Relaxed structures: SrCl2

In SrCl2, every Cl atom was replaced by Br or I. Each began in the structure of SrCl2, and the atoms and the lattice relaxed within its symmetry.

SrBr2 (Fm-3m), relaxed in PBE (Quantum ESPRESSO):
{"group": "Fm-3m", "cell": {"a": 7.45}, "sites": [["Br", "8c", 0.25, 0.25, 0.25], ["Sr", "4a", 0, 0, 0]]}

SrI2 (Fm-3m), relaxed in PBE (Quantum ESPRESSO):
{"group": "Fm-3m", "cell": {"a": 8.063}, "sites": [["I", "8c", 0.25, 0.25, 0.25], ["Sr", "4a", 0, 0, 0]]}

SrBr2 (Fm-3m), held on the lattice of SrCl2, relaxed in PBE (Quantum ESPRESSO):
{"group": "Fm-3m", "cell": {"a": 7.039}, "sites": [["Br", "8c", 0.25, 0.25, 0.25], ["Sr", "4a", 0, 0, 0]]}

SrBr2 (Fm-3m), held on the lattice of SrCl2, relaxed in r2SCAN (VASP):
{"group": "Fm-3m", "cell": {"a": 6.995}, "sites": [["Br", "8c", 0.25, 0.25, 0.25], ["Sr", "4a", 0, 0, 0]]}
